Relaxed structures: NbW2CrN2

In NbW2CrN2, a fraction x of the Nb atoms was replaced by Zr. Every composition used one cell of 12 atoms with 2 of these sites, and the atoms and the lattice relaxed.

ZrNbW4Cr2N4 (I4mm), relaxed in PBEsol (VASP):
{"group": "I4mm", "cell": {"a": 4.295, "c": 15.036}, "sites": [["Cr", "2a", 0, 0, 0.1971], ["Cr", "2a", 0, 0, 0.6979], ["N", "2a", 0, 0, 0.0676], ["N", "2a", 0, 0, 0.5711], ["N", "4b", 0, 0.5, 0.4381], ["Nb", "2a", 0, 0, 0.9154], ["W", "4b", 0, 0.5, 0.0855], ["W", "4b", 0, 0.5, 0.2914], ["Zr", "2a", 0, 0, 0.4209]]}
